Tetragonal Sr2Eu2Pd7Sn9 from first principles

The starting structure is that of Sr4Au7Sn9 (P-4m2), with the Sr on one of its sites replaced by Eu, and Au replaced by Pd.

Method
VASP relaxed the atoms and the lattice in PBE+U, with PBE PAW potentials (Sr_sv, Pd, Sn_d, Eu), a 520 eV cutoff, Gaussian smearing of 0.1 eV, U = 6 eV on Eu f and 6×6×1 k-points along the computed cell's own vectors. The spins are collinear and spin–orbit coupling is left out, so no moment has an orbital part. An atom's moment is the part within a sphere round it, so the atoms' moments needn't add up to the cell's. In a test, a search of spin orders like the one below ended with antiparallel spins for three in four known antiferromagnets, and with parallel ones for seven in eight ferromagnets.

Computing times, on virtual CPUs of a shared Intel Xeon server
Method | k-points | Work | Runs | Total CPU time
PBE+U (VASP) | 6×6×1 | 1 cell of 20 atoms, relaxed | 4 | 26 h
A total includes any relaxation, mostly from another method's geometry, and further runs for band edges, spin states, other properties or references, whose cells and meshes can differ.

A machine-learned potential finds that the relaxed structure, once disturbed, distorts and gains about 12 meV per atom or more. The PBE+U formation energy is against the pure elements, each relaxed by the same method, and has no fitted corrections. In a test on known compounds, such values lay typically 0.05 eV per atom from measured enthalpies, and over 0.18 in one case of ten. It doesn't show whether the crystal is stable against other compounds.

Structure
The crystal is tetragonal, P-4m2 (No. 115), with a = 4.630 Å, c = 22.734 Å. These and the sites are of the conventional cell, and the computed one has 20 atoms.

Element | Site | Position | Spin moment in PBE+U (μB)
Sr | 2g | 0, 1/2, 0.1330 | 0.00
Pd | 2g | 1/2, 0, 0.1941 | 0.00
Pd | 2g | 0, 1/2, 0.3235 | −0.01
Pd | 1c | 1/2, 1/2, 1/2 | 0.01
Pd | 1a | 0, 0, 0 | 0.00
Pd | 1d | 0, 0, 1/2 | 0.01
Sn | 2g | 1/2, 0, 0.0775 | 0.00
Sn | 2g | 0, 1/2, 0.4409 | 0.00
Sn | 2f | 1/2, 1/2, 0.2587 | −0.01
Sn | 2e | 0, 0, 0.2586 | −0.01
Sn | 1b | 1/2, 1/2, 0 | 0.00
Eu | 2g | 1/2, 0, 0.3818 | 6.73

Results
Net spin moment of the 20-atom cell: PBE+U gives 14.19 μB
Formation energy: PBE+U gives −0.660 eV/atom
Volume: PBE+U gives 24.36 Å³ per atom

In PBE+U the state given has parallel spins, and no gap or one of under 0.1 eV. Its spins started with sizes of 7 μB on Eu. The crystal was first relaxed from a start with parallel spins, and one other pattern of signs was then tried at that geometry. The first state is the one given. The other had antiparallel spins that cancel, and lay within 1 meV per atom of Eu of it, above or below. So small a difference leaves the true order open. The relaxation kept the symmetry of the atoms and their starting spins. Any distortions of under 0.02 Å were then averaged out.